Computed properties of In3GaAl2AsP5 (Cm)

This crystal was modelled from In3GaAl2As6 (Cm; itself made from InAs by substitution) by replacing 83.3% of the As by P in an ordered pattern.

We optimised the atoms and lattice with plane-wave HSE06 in VASP, keeping the symmetry. For comparison we relaxed it with r2SCAN (VASP).

Computing times, on virtual CPUs of a shared Intel Xeon server
Method | k-points | One run
HSE06 (VASP) | 3×3×1 | 7.3 min on 2 CPUs
r2SCAN (VASP) | 6×6×2 | 3 min on 4 CPUs
SCAN+rVV10 (VASP) | 6×6×2 | 19 min on 1 CPU
HSE12s (VASP) | 4×4×1 | 20 min on 2 CPUs
G0W0@r2SCAN (VASP) | 4×4×2 | 37 min on 16 CPUs
evGW0@r2SCAN (VASP) | 3×3×1 | 15 min on 16 CPUs
One run is the wall time to compute the 12-atom cell from scratch, at fixed geometry with those k-points, plus any analysis of its bands, orbitals and charges, which differs between methods. Semilocal runs correct the energies, forces and stresses of HSE06 (VASP) for a coarse k-mesh, and a single run's time leaves them out.

The formation energy's elemental references include orthorhombic P. The HSE06 k-mesh is coarse, which can put its gap about 0.1 eV off.

The crystal is monoclinic (Cm). Its primitive cell in POSCAR format:
In3GaAl2AsP5
1.0
-5.8335 -3.8673 0.0089
-6.999 -0.0035 0.0089
4.6801 1.4117 -10.3419
Al Ga P As In
2 1 5 1 3
Direct
0.4974 0.4974 0.378
0.1656 0.1656 0.2071
0.1662 0.1662 0.7031
0.0084 0.0084 0.0092
0.3279 0.3279 0.6688
0.0068 0.0068 0.4983
0.3318 0.3318 0.1812
0.6688 0.6688 0.8206
0.6555 0.6555 0.3227
0.5036 0.5036 0.8752
0.8339 0.8339 0.5402
0.834 0.834 0.0457

Property | Method and value
Band gap (eV) | HSE06 gives 2.09, r2SCAN gives 1.66
Formation energy (eV/atom) | HSE06 gives −0.468, r2SCAN gives −0.492
Volume per atom (Å³) | HSE06 gives 23.30, r2SCAN gives 23.29

In HSE06 the gap is direct; the valence edge is mainly P p; the conduction edge is mainly P s and Ga s. The self-consistent evGW0@r2SCAN in the program VASP gives a band gap of 2.23 eV. LDA in the program GPAW disagrees on the band gap, giving 1.03 eV. The machine-learned potential PET-OMAD-S disagrees on the formation energy, giving −0.329 eV/atom. The tight-binding model GFN1-xTB has no result, as it failed a test of convergence.

At 0 K, the machine-learned potential PET-OMAD-S finds no imaginary vibration in a supercell of 48 atoms. Its HSE06 energy of mixing from In3GaAl2As6 and In3GaAl2P6 in the Cm structure is +7 meV/atom.